Relaxed structures: Ag2PdPbO4

In Ag2PdPbO4, every Ag atom was replaced by Li, K or Au. Each began in the structure of Ag2PdPbO4, and the atoms and the lattice relaxed within its symmetry.

Ag2PdPbO4 (I-4m2), unstable to distortion according to a learned potential, relaxed in PBEsol (VASP) (doubtful):
{"group": "I-4m2", "cell": {"a": 4.509, "c": 10.557}, "sites": [["Ag", "2b", 0, 0, 0.5], ["Ag", "2d", 0, 0.5, 0.75], ["O", "4e", 0, 0, 0.24], ["O", "4f", 0, 0.5, 0.0623], ["Pb", "2a", 0, 0, 0], ["Pd", "2c", 0, 0.5, 0.25]]}

K2PdPbO4 (I-4m2), held on the lattice of Ag2PdPbO4, relaxed in PBEsol (VASP):
{"group": "I-4m2", "cell": {"a": 4.508, "c": 10.568}, "sites": [["K", "2b", 0, 0, 0.5], ["K", "2d", 0, 0.5, 0.75], ["O", "4e", 0, 0, 0.2139], ["O", "4f", 0, 0.5, 0.0614], ["Pb", "2a", 0, 0, 0], ["Pd", "2c", 0, 0.5, 0.25]]}
